Relaxed structures: Ba2BiTaO6

In Ba2BiTaO6, one Bi atom in 4 was replaced by Al, Nb or Pd. All runs used one cell of 40 atoms, in which the atoms and the lattice relaxed.

Ba2BiTaO6 (C2/m), relaxed in r2SCAN+D3(BJ)-ATM:
{"group": "C2/m", "cell": {"a": 10.438, "b": 6.03, "c": 6.099, "beta": 125.31}, "sites": [["Ba", "4i", 0.2489, 0, 0.7443], ["Bi", "2a", 0, 0, 0], ["O", "4i", 0.2289, 0.5, 0.7937], ["O", "8j", 0.0351, 0.2675, 0.3077], ["Ta", "2d", 0, 0.5, 0.5]]}

Al substituting for Bi in Ba2BiTaO6 (C2/m), 1 in 4, relaxed in r2SCAN:
40
Lattice="-3.5886 6.0387 4.9411 -3.5886 -6.0387 4.9411 10.4491 0 -0.1465" pbc="T T T"
O 1.501 -0.002 0.999
Ba 7.299 -0.002 0.954
O 4.026 -1.409 1.339
O 4.026 1.405 1.339
Ta 3.319 -0.002 2.435
O 7.552 -1.756 3.263
O 7.552 1.751 3.263
O 2.196 -1.383 3.428
Ba -0.124 -0.002 3.431
O 2.196 1.379 3.428
Ba 5.212 -3.182 3.637
Ba 5.212 3.178 3.637
O 4.698 -0.002 3.749
O -0.395 -2.941 3.849
O -0.395 2.937 3.849
Bi 6.812 -0.002 4.836
Bi 1.639 -2.965 4.873
Bi 1.639 2.961 4.873
O 3.691 -2.692 5.887
O 3.691 2.687 5.887
O -1.51 -0.002 6.021
Ba -1.958 -3.181 6.08
Ba 3.339 -0.002 6.122
Ba -1.958 3.176 6.08
O -4.54 -4.329 6.317
O 0.972 -1.396 6.315
O 0.972 1.392 6.315
O -4.54 4.325 6.317
O -4.272 -1.523 6.485
O -4.272 1.518 6.485
Ta 5.069 -2.98 7.255
Ta -0.091 -0.002 7.268
Ta 5.069 2.975 7.255
O 4.185 -1.449 8.436
O 4.185 1.444 8.436
O -0.773 -1.377 8.463
O -0.773 1.372 8.463
Ba -3.707 -0.002 8.735
O 1.81 -0.002 8.747
Al -6.903 -0.002 9.507

Al substituting for Bi in Ba2BiTaO6 (C2/m), 1 in 4, relaxed in PBEsol:
40
Lattice="-3.5449 5.9882 4.9057 -3.5449 -5.9882 4.9057 10.3631 0 -0.1155" pbc="T T T"
O 1.536 -0.002 0.982
Ba 7.209 -0.002 0.977
O 4.041 -1.403 1.31
O 4.041 1.399 1.31
Ta 3.312 -0.002 2.427
O 7.45 -1.691 3.238
O 7.45 1.686 3.238
O 2.191 -1.376 3.369
Ba -0.094 -0.002 3.407
O 2.191 1.371 3.369
Ba 5.179 -3.162 3.634
Ba 5.179 3.157 3.634
O 4.677 -0.002 3.756
O -0.426 -2.844 3.867
O -0.426 2.839 3.867
Bi 6.802 -0.002 4.797
Bi 1.638 -2.965 4.851
Bi 1.638 2.96 4.851
O 3.691 -2.684 5.846
O 3.691 2.679 5.846
O -1.434 -0.002 5.939
Ba -1.922 -3.162 6.047
Ba -1.922 3.157 6.047
Ba 3.34 -0.002 6.126
O -4.461 -4.337 6.255
O 1.027 -1.391 6.337
O 1.027 1.387 6.337
O -4.461 4.332 6.255
O -4.188 -1.541 6.486
O -4.188 1.537 6.486
Ta 5.054 -2.97 7.229
Ta -0.055 -0.002 7.24
Ta 5.054 2.966 7.229
O 4.145 -1.456 8.411
O -0.783 -1.373 8.429
O -0.783 1.369 8.429
O 4.145 1.451 8.411
Ba -3.689 -0.002 8.681
O 1.764 -0.002 8.711
Al 3.491 -0.002 9.378

Al substituting for Bi in Ba2BiTaO6 (C2/m), 1 in 4, relaxed in r2SCAN+D3(BJ)-ATM:
40
Lattice="-3.5754 6.0198 4.9301 -3.5754 -6.0198 4.9301 10.4089 0 -0.1475" pbc="T T T"
O 1.509 -0.002 0.996
Ba 7.25 -0.002 0.958
O 4.025 -1.407 1.332
O 4.025 1.403 1.332
Ta 3.305 -0.002 2.426
O 7.514 -1.735 3.246
O 7.514 1.731 3.246
O 2.192 -1.382 3.416
Ba -0.124 -0.002 3.431
O 2.192 1.377 3.416
Ba 5.189 -3.162 3.624
Ba 5.189 3.158 3.624
O 4.684 -0.002 3.74
O -0.401 -2.917 3.847
O -0.401 2.913 3.847
Bi 6.793 -0.002 4.818
Bi 1.633 -2.965 4.862
Bi 1.633 2.961 4.862
O 3.678 -2.686 5.868
O 3.678 2.682 5.868
O -1.496 -0.002 6
Ba -1.946 -3.162 6.071
Ba 3.33 -0.002 6.109
Ba -1.946 3.158 6.071
O -4.518 -4.326 6.298
O 0.971 -1.396 6.304
O 0.971 1.391 6.304
O -4.518 4.322 6.298
O -4.251 -1.524 6.48
O -4.251 1.519 6.48
Ta 5.05 -2.975 7.236
Ta 5.05 2.97 7.236
Ta -0.082 -0.002 7.257
O -0.787 -1.376 8.441
O 4.158 -1.449 8.42
O -0.787 1.372 8.441
O 4.158 1.445 8.42
Ba -3.692 -0.002 8.715
O 1.784 -0.002 8.72
Al 3.518 -0.002 9.35

Nb substituting for Bi in Ba2BiTaO6 (C2/m), 1 in 4, spin-polarized, relaxed in r2SCAN:
{"group": "C2/m", "cell": {"a": 12.145, "b": 11.982, "c": 10.404, "beta": 125.65}, "sites": [["Ba", "4i", 0.1233, 0, 0.7588], ["Ba", "4i", 0.1308, 0.5, 0.7505], ["Ba", "8j", 0.1221, 0.2418, 0.2453], ["Bi", "2b", 0, 0.5, 0], ["Bi", "4h", 0, 0.2461, 0.5], ["Nb", "2a", 0, 0, 0], ["O", "4i", 0.1383, 0, 0.248], ["O", "4i", 0.1693, 0.5, 0.2751], ["O", "8j", 0.1109, 0.1158, 0.4608], ["O", "8j", 0.1142, 0.3656, 0.9571], ["O", "8j", 0.1268, 0.1284, 0.9899], ["O", "8j", 0.1352, 0.3841, 0.4884], ["O", "8j", 0.1632, 0.236, 0.771], ["Ta", "4e", 0.25, 0.25, 0], ["Ta", "4i", 0.245, 0, 0.4979]]}

Nb substituting for Bi in Ba2BiTaO6 (C2/m), 1 in 4, spin-polarized, relaxed in PBEsol:
{"group": "C2/m", "cell": {"a": 12.035, "b": 11.935, "c": 10.323, "beta": 125.52}, "sites": [["Ba", "4i", 0.1178, 0, 0.7494], ["Ba", "4i", 0.1412, 0.5, 0.7631], ["Ba", "8j", 0.1235, 0.2432, 0.2452], ["Bi", "2b", 0, 0.5, 0], ["Bi", "4h", 0, 0.2537, 0.5], ["Nb", "2a", 0, 0, 0], ["O", "4i", 0.1024, 0.5, 0.2764], ["O", "4i", 0.1056, 0, 0.2445], ["O", "8j", 0.1044, 0.2674, 0.7711], ["O", "8j", 0.1339, 0.1288, 0.0106], ["O", "8j", 0.1445, 0.1157, 0.5127], ["O", "8j", 0.1569, 0.3834, 0.5474], ["O", "8j", 0.1614, 0.3668, 0.0498], ["Ta", "4e", 0.25, 0.25, 0], ["Ta", "4i", 0.2475, 0.5, 0.5027]]}

Nb substituting for Bi in Ba2BiTaO6 (C2/m), 1 in 4, spin-polarized, relaxed in r2SCAN+D3(BJ)-ATM:
{"group": "C2/m", "cell": {"a": 12.123, "b": 11.951, "c": 10.382, "beta": 125.69}, "sites": [["Ba", "4i", 0.1234, 0, 0.759], ["Ba", "4i", 0.1303, 0.5, 0.75], ["Ba", "8j", 0.1222, 0.2422, 0.2455], ["Bi", "2b", 0, 0.5, 0], ["Bi", "4h", 0, 0.2463, 0.5], ["Nb", "2a", 0, 0, 0], ["O", "4i", 0.139, 0, 0.2483], ["O", "4i", 0.17, 0.5, 0.2748], ["O", "8j", 0.1109, 0.116, 0.4604], ["O", "8j", 0.1138, 0.3657, 0.9562], ["O", "8j", 0.1266, 0.1284, 0.9896], ["O", "8j", 0.1343, 0.384, 0.4869], ["O", "8j", 0.1637, 0.2356, 0.7709], ["Ta", "4e", 0.25, 0.25, 0], ["Ta", "4i", 0.245, 0, 0.4978]]}

Pd substituting for Bi in Ba2BiTaO6 (C2/m), 1 in 4, relaxed in r2SCAN:
{"group": "C2/m", "cell": {"a": 12.124, "b": 12.024, "c": 10.369, "beta": 125.53}, "sites": [["Ba", "4i", 0.1199, 0, 0.7629], ["Ba", "4i", 0.1404, 0.5, 0.7542], ["Ba", "8j", 0.1212, 0.2384, 0.2434], ["Bi", "2b", 0, 0.5, 0], ["Bi", "4h", 0, 0.2457, 0.5], ["O", "4i", 0.1341, 0, 0.2427], ["O", "4i", 0.1704, 0.5, 0.2749], ["O", "8j", 0.1091, 0.1155, 0.4603], ["O", "8j", 0.1148, 0.3661, 0.9566], ["O", "8j", 0.128, 0.1318, 0.9921], ["O", "8j", 0.141, 0.3842, 0.4947], ["O", "8j", 0.1627, 0.2341, 0.7708], ["Pd", "2a", 0, 0, 0], ["Ta", "4e", 0.25, 0.25, 0], ["Ta", "4i", 0.2449, 0, 0.5014]]}

Pd substituting for Bi in Ba2BiTaO6 (C2/m), 1 in 4, relaxed in PBEsol:
{"group": "C2/m", "cell": {"a": 12.059, "b": 11.957, "c": 10.313, "beta": 125.71}, "sites": [["Ba", "4i", 0.1192, 0, 0.7639], ["Ba", "4i", 0.1384, 0.5, 0.7532], ["Ba", "8j", 0.121, 0.2379, 0.2428], ["Bi", "2b", 0, 0.5, 0], ["Bi", "4h", 0, 0.2466, 0.5], ["O", "4i", 0.1387, 0, 0.2431], ["O", "4i", 0.1747, 0.5, 0.2753], ["O", "8j", 0.1082, 0.116, 0.454], ["O", "8j", 0.1115, 0.3662, 0.9497], ["O", "8j", 0.1265, 0.1315, 0.9901], ["O", "8j", 0.136, 0.3841, 0.4902], ["O", "8j", 0.1668, 0.2315, 0.7708], ["Pd", "2a", 0, 0, 0], ["Ta", "4e", 0.25, 0.25, 0], ["Ta", "4i", 0.2448, 0, 0.5003]]}

Pd substituting for Bi in Ba2BiTaO6 (C2/m), 1 in 4, relaxed in r2SCAN+D3(BJ)-ATM:
{"group": "C2/m", "cell": {"a": 12.101, "b": 11.994, "c": 10.341, "beta": 125.57}, "sites": [["Ba", "4i", 0.1202, 0, 0.7629], ["Ba", "4i", 0.1396, 0.5, 0.7535], ["Ba", "8j", 0.1213, 0.239, 0.2436], ["Bi", "2b", 0, 0.5, 0], ["Bi", "4h", 0, 0.2461, 0.5], ["O", "4i", 0.1348, 0, 0.2432], ["O", "4i", 0.1709, 0.5, 0.2746], ["O", "8j", 0.109, 0.1157, 0.46], ["O", "8j", 0.1142, 0.3662, 0.9554], ["O", "8j", 0.1277, 0.1317, 0.992], ["O", "8j", 0.1403, 0.384, 0.4936], ["O", "8j", 0.1634, 0.2334, 0.7707], ["Pd", "2a", 0, 0, 0], ["Ta", "4e", 0.25, 0.25, 0], ["Ta", "4i", 0.2445, 0, 0.501]]}
